Crystal record: MnS2 (P63mc)

The starting structure is a calculated one from the Open Quantum Materials Database.

Structure relaxed by rev-vdW-DF2 in the program VASP. Also run on that structure: LDA+SOC (VASP). Relaxed separately: r2SCAN+rVV10 (VASP).

Computing times, on virtual CPUs of a shared Intel Xeon server
Method | k-points | One run
rev-vdW-DF2 (VASP) | 12×12×3 | not given
LDA+SOC (VASP) | 12×12×3 | not given
r2SCAN+rVV10 (VASP) | 12×12×3 | not given
HSE06 (VASP) | 7×7×2 | not given
PBEsol+DMFT (w2dynamics) | 18×18×4 | 7.7 min on 8 CPUs
One run is the wall time to compute the 6-atom cell from scratch, at fixed geometry with those k-points, plus any analysis of its bands, orbitals and charges, which differs between methods. DMFT's k-points and times are for primitive cells, which can have fewer atoms, and one run covers its bands and all the iterations of its loop.

The formation energy's elemental references include antiferromagnetic fcc Mn and the S8 molecule. Bulk MnS2 was computed with parallel spins. At its relaxed geometry under rev-vdW-DF2, the lower of two antiparallel starts ends within 15 meV per magnetic atom, so the true order is left open.

data_MnS2
_symmetry_space_group_name_H-M 'P63mc'
_symmetry_Int_Tables_number 186
_cell_length_a 3.298
_cell_length_b 3.298
_cell_length_c 11.069
_cell_angle_alpha 90
_cell_angle_beta 90
_cell_angle_gamma 120
loop_
_atom_site_label
_atom_site_fract_x
_atom_site_fract_y
_atom_site_fract_z
S1 0 0 0.1205
S2 0.3333 0.6667 0.3803
Mn1 0.6667 0.3333 0.4999

Method | Band gap (eV) | Formation energy (eV/atom) | Spin moment per atom (μB) | Volume per atom (Å³)
rev-vdW-DF2 | 0.00 | −0.687 | 0.95 | 17.38
LDA+SOC | 0.00 | n/a | 0.89 | n/a
r2SCAN+rVV10 | 0.24 | −0.863 | 1.00 | 18.33

It has no band gap in rev-vdW-DF2, and the states at the Fermi level are mainly Mn d and S p. LDA in the program GPAW disagrees on the volume per atom, giving 15.39 Å³. Dynamical mean-field theory (PBEsol+DMFT in w2dynamics; U = 6 eV and J = 0.76 eV on Mn d; a static U of 3 eV on S p) describes the paramagnet at 600 K. Such results depend on U and J, and some true Mott insulators stay metals. The paramagnet is a metal whose carriers scatter strongly off the large moments of Mn, so no mass enhancement is given. It has unscreened d moments of up to 2.8 μB.

A sample of this composition has been made, with a cell that fits Pa-3 (Kimber et al., 2014).